Hexagonal YLuSc2O6 from first principles

This crystal was modelled from YTiO3 (P63/mmc) by replacing Ti by Sc, then making a 2 + 2 superlattice of Y and La (0001) planes (on the ordered crystal's own axes), then replacing La by Lu.

How was it computed?
Structure relaxed by PBE in the program VASP. Also run on that structure: the hybrid r2SCAN0 (VASP). Relaxed separately: the machine-learned potential SevenNet-0.

Computing times, on virtual CPUs of a shared server
Method | k-points | One run
PBE (VASP) | 7×7×1 | 1.8 min on 8 CPUs
r2SCAN0 (VASP) | 4×4×1 | 13 min on 12 CPUs
SevenNet-0 | n/a | under 1 s on 1 CPU
One run is the wall time to compute the 20-atom cell from scratch, at fixed geometry with those k-points, plus any analysis of its bands, orbitals and charges, which differs between methods.

The r2SCAN0 k-mesh misses a band edge, which was reached by a step of 0.56 eV along the PBE bands. PBE (VASP): With the Lu_3 pseudopotential, Lu's bonds to O and F come out up to about 1% shorter than in all-electron runs with the same functional, and volumes up to 4% smaller.

What does the calculation predict?
Property | Method and value
Band gap (eV) | PBE gives 3.17, r2SCAN0 gives 5.93
Formation energy (eV/atom) | PBE gives −3.570, SevenNet-0 gives −3.592
Volume per atom (Å³) | PBE gives 13.49, SevenNet-0 gives 13.56
Bulk modulus (GPa) | SevenNet-0 gives 155
Harmonic-mean electron mass (m_e) | PBE gives 0.914

In PBE the gap is direct; the valence edge is mainly O p; the conduction edge is mainly Sc d.

What is known of its stability?
At 0 K, SevenNet-0 finds it unstable, with imaginary vibration in a supercell of 80 atoms (down to 71i cm⁻¹).

Where are the atoms?
The crystal is hexagonal, P-6m2 (No. 187), with a = 3.550 Å, c = 24.733 Å. Its sites are O 2i (2/3, 1/3, 0.3317), 2i (2/3, 1/3, 0.1632), 2h (1/3, 2/3, 0.0841), 2h (1/3, 2/3, 0.4157), 2g (0, 0, 0.2469), 1a (0, 0, 0), 1b (0, 0, 1/2); Sc 1c (1/3, 2/3, 0), 1d (1/3, 2/3, 1/2), 2i (2/3, 1/3, 0.2472); Lu 2g (0, 0, 0.1237); Y 2g (0, 0, 0.3737).